Relaxed structures: GaAlN2

In GaAlN2, every N atom was replaced by P or As. Each began in the structure of GaAlN2, and the atoms and the lattice relaxed within its symmetry.

GaAlP2 (Pmn21), relaxed in PBE (VASP):
{"group": "Pmn2_1", "cell": {"a": 3.885, "b": 6.726, "c": 6.39}, "sites": [["Al", "2a", 0, 0.0825, 0.9999], ["Ga", "2a", 0, 0.4168, 0.4994], ["P", "2a", 0, 0.0828, 0.626], ["P", "2a", 0, 0.4157, 0.1247]]}

GaAlAs2 (Pmn21), relaxed in PBE (VASP):
{"group": "Pmn2_1", "cell": {"a": 4.05, "b": 7.01, "c": 6.665}, "sites": [["Al", "2a", 0, 0.0823, 0.9995], ["As", "2a", 0, 0.0823, 0.626], ["As", "2a", 0, 0.4153, 0.1248], ["Ga", "2a", 0, 0.4167, 0.4997]]}
